Orthorhombic Nb5Mo3 from first principles

Nb5Mo3 was built from V5Mo3 (Cmmm) by replacing V by Nb.

Method
Structure relaxed by r2SCAN in a DFT program. Relaxed separately: the hybrid HSE06, PBEsol and the machine-learned potential SevenNet-0.

Computing times, on virtual CPUs of a shared AMD EPYC server
Method | k-points | One run
r2SCAN | 7×7×13 | 83 s on 1 CPU
PBEsol | 7×7×13 | 53 s on 1 CPU
r2SCAN+SOC | 7×7×13 | 84 s on 4 CPUs
HSE06 | 6×6×11 | 62 s on 8 CPUs
SevenNet-0 | n/a | under 1 s on 1 CPU
One run is the wall time to compute the 8-atom cell from scratch, at fixed geometry with those k-points, plus any analysis of its bands, orbitals and charges, which differs between methods.

The resistivity is only the part that phonons cause in a perfect, ordered crystal, by the Boltzmann equation with harmonic phonons and no thermal expansion. In tests, half of 74 compounds measured 1.1 to 2 times r2SCAN's value, or 1.2 to 2.1 times PBEsol's, in part from their defects. A quarter measured more, carbides often several times as much, and a few about a third less than was computed. The mean over directions is the inverse of the mean conductivity, and is near a polycrystal's value. HSE06 tends to make a metal's bands too wide and its moments too large, so a GGA is often nearer to measurement. The density of states is a broadened average over interpolated bands, and can be 20% or more from the value at the Fermi level itself.

Structure
The crystal is orthorhombic (Cmmm). Its primitive cell in POSCAR format:
Nb5Mo3
1.0
4.5421 -4.6193 0
4.5421 4.6193 0
0 0 3.2352
Nb Mo
5 3
Direct
0 0 0
0 0.5 0
0.5 0 0
0.256 0.256 0.5
0.744 0.744 0.5
0.5 0.5 0
0.749 0.251 0.5
0.251 0.749 0.5

Properties
Property | r2SCAN | HSE06 | PBEsol | SevenNet-0
Formation energy (eV/atom) | −0.074 | −0.073 | −0.076 | −0.141
Volume per atom (Å³) | 16.97 | 16.74 | 16.55 | 17.37
Resistivity from phonons at 300 K (mean over directions), in μΩ cm | 8.7 | n/a | 6.7 | n/a
Bulk modulus (GPa) | n/a | n/a | 218 | 200
Density of states at E_F (states/eV per atom) | 0.81 | 0.72 | 0.79 | n/a
Shear modulus (GPa) | n/a | n/a | 69 | 25

It has no band gap in r2SCAN, and the states at the Fermi level are mainly Nb d and Mo d. It has none in HSE06 either.

Stability
At 0 K, r2SCAN finds no imaginary vibration in a supercell of 128 atoms.